Trigonal In5PAs4 from first principles

The starting structure is that of InAs (F-43m), with 1/5 of the As replaced by P in one ordered arrangement.

We optimised the atoms and lattice with plane-wave PBE in VASP, keeping the symmetry. For comparison we relaxed it with the machine-learned potential SevenNet-l3i5.

Computing times, on virtual CPUs of a shared server
Method | k-points | One run
PBE (VASP) | 7×7×7 | 7.6 min on 1 CPU
SevenNet-l3i5 | n/a | under 1 s on 1 CPU
One run is the wall time to compute the 10-atom cell from scratch, at fixed geometry with those k-points, plus any analysis of its bands, orbitals and charges, which differs between methods.

The formation energy's elemental references include orthorhombic P.

Formation energy (eV/atom): PBE gives −0.235, SevenNet-l3i5 gives −0.230
Volume per atom (Å³): PBE gives 28.98, SevenNet-l3i5 gives 29.01
Bulk modulus (GPa): SevenNet-l3i5 gives 50
Highest TO phonon at Γ (cm⁻¹): PBE gives 296, SevenNet-l3i5 gives 311

It has no band gap in PBE.

The measured band gap is 0.564 eV at 0 K (Wei, 2011; on samples of about this composition whose sites are disordered), while PBE gives 0.00 eV.

At 0 K, PBE finds no imaginary vibration at the zone centre.

Trigonal, R3m (No. 160, hexagonal axes), with a = 4.345 Å, c = 53.187 Å
P 3a (0, 0, 0.1998)
As 3a (0, 0, 0.9997), 3a (0, 0, 0.5989), 3a (0, 0, 0.8011), 3a (0, 0, 0.4004)
In 3a (0, 0, 0.6493), 3a (0, 0, 0.2485), 3a (0, 0, 0.8515), 3a (0, 0, 0.4507), 3a (0, 0, 0.0500)